Computed properties of Ag2As2SeS (Pc)

Ag2As2SeS was derived from AuAsS (Pca21) by replacing 50% of the S by Se in an ordered pattern, then replacing Au by Ag.

Structure relaxed by r2SCAN+D3(BJ) in the program VASP.

Computing times, on virtual CPUs of a shared Intel Xeon server
Method | k-points | One run
r2SCAN+D3(BJ) (VASP) | 4×5×5 | not given
r2SCAN+D3(BJ) (GPAW) | 4×5×5 | 13 min on 8 CPUs
TM (VASP) | 4×5×5 | not given
HSE06+D3(BJ) (VASP) | 2×3×3 | not given
One run is the wall time to compute the 12-atom cell from scratch, at fixed geometry with those k-points, plus any analysis of its bands, orbitals and charges, which differs between methods.

The cell's proportions changed by 37% as it relaxed. The formation energy's elemental references include the S8 molecule. The density of states is a broadened average over interpolated bands, and can be 20% or more from the value at the Fermi level itself.

The crystal is monoclinic (Pc). Its primitive cell in fractional coordinates:
a, b, c = 6.267, 6.387, 6.242 Å; α, β, γ = 90°, 89.85°, 90°
Se 0.1021 0.3513 0.896
Se 0.6021 0.6487 0.896
S 0.9028 0.6511 0.4024
S 0.4028 0.3489 0.4024
As 0.1029 0.8576 0.5967
As 0.8894 0.1316 0.107
As 0.3894 0.8684 0.107
As 0.6029 0.1424 0.5967
Ag 0.0034 0.7496 0.9978
Ag 0.9994 0.2541 0.4883
Ag 0.4994 0.7459 0.4883
Ag 0.5034 0.2504 0.9978

Method | Formation energy (eV/atom) | Volume per atom (Å³) | Density of states within 0.4 eV of E_F (states/eV per atom)
r2SCAN+D3(BJ) | −0.015 | 20.82 | 0.41

It has no band gap in r2SCAN+D3(BJ), and the states at the Fermi level are mainly As p and Ag d.